Computed properties of CuAlSiO4 (I-4)

CuAlSiO4 was derived from AgAlSiO4 (I-4) by replacing Ag by Cu.

Method
VASP relaxed the cell in PBEsol, with PBE PAW potentials (O, Al, Si, Cu), a 520 eV cutoff, Gaussian smearing of 0.02 eV. That geometry also served for the hybrid HSE06 (Quantum ESPRESSO). A copy was also relaxed with the machine-learned potential SevenNet-0+D3(BJ).

Computing times, on virtual CPUs of a shared Intel Xeon server
Method | k-points | One run
PBEsol (VASP) | 7×7×7 | not given
r2SCAN (VASP) | 7×7×7 | not given
rMGGAC (VASP) | 7×7×7 | not given
HSE06 (Quantum ESPRESSO) | 4×4×4 | 11 min on 16 CPUs
HSEsol (VASP) | 4×4×4 | not given
RPA@r2SCAN (VASP) | n/a | not given
HSE06+BSE (VASP) | 8×8×8 | not given
SevenNet-0+D3(BJ) | n/a | under 1 s on 1 CPU
One run is the wall time to compute the 7-atom cell from scratch, at fixed geometry with those k-points, plus any analysis of its bands, orbitals and charges, which differs between methods. Semilocal runs correct the energies, forces and stresses of HSEsol (VASP) for a coarse k-mesh, and a single run's time leaves them out. The time of a method with +BSE in its name includes its semilocal bands and screening, but not the run whose gap it borrows. The RPA's time for a cell covers about twenty starts of its program, on the primitive cell and several k-meshes, which count as one run.

Structure
The crystal is tetragonal (I-4). Its primitive cell in extended XYZ format, in Å:
7
Lattice="-2.3032 2.3032 3.911 2.3032 -2.3032 3.911 2.3032 2.3032 -3.911" pbc="T T T"
O 1.233 -0.785 2.92
O 1.519 1.07 0.991
O 1.07 3.088 -0.991
O 0.785 1.233 4.902
Al 0 0 3.911
Si 2.303 0 1.956
Cu 0 0 0

Al has 4 O at 1.77 Å; Cu has 4 O at 2.11 Å; Si has 4 O at 1.64 Å.

Properties
Band gap (eV): PBEsol gives 0.79, HSE06 gives 2.95
Formation energy (eV/atom): PBEsol gives −2.326, SevenNet-0+D3(BJ) gives −2.285
Volume per atom (Å³): PBEsol gives 11.86, SevenNet-0+D3(BJ) gives 12.00
Bulk modulus (GPa): PBEsol gives 95
Harmonic-mean electron mass (m_e): PBEsol gives 0.425
Harmonic-mean hole mass (m_e): PBEsol gives 6.88

In PBEsol the gap is indirect; the valence edge is mainly Cu d; the conduction edge is mainly O s and Cu s. r2SCAN in the program VASP disagrees on the harmonic-mean hole mass, giving 8.75 m_e. Excitons were added by the Bethe-Salpeter equation (HSE06+BSE, in VASP), on r2SCAN bands moved rigidly to the gap of HSE06. In tests, such excitons' binding energies lay 10 to 90% above those of published calculations. The ions are held still. In a polar crystal their screening weakens the real binding, at times severalfold if it is well under 1 eV. In HSE06+BSE, the lowest direct exciton's binding energy is 0.93 eV. The binding energy counts from the smallest direct gap, and that exciton is dark or weak.

Stability
At 0 K, PBEsol finds no imaginary vibration at the zone centre, though SevenNet-0+D3(BJ) finds it unstable against strain. The RPA's numerical error is about 5 meV per atom in a crystal with a clear gap and 15 in one without, or at times three times that, so it doesn't resolve smaller differences. In RPA@r2SCAN (VASP), at the PBEsol geometry and so with some strain energy, this crystal's formation energy from the elements is −2.552 eV/atom.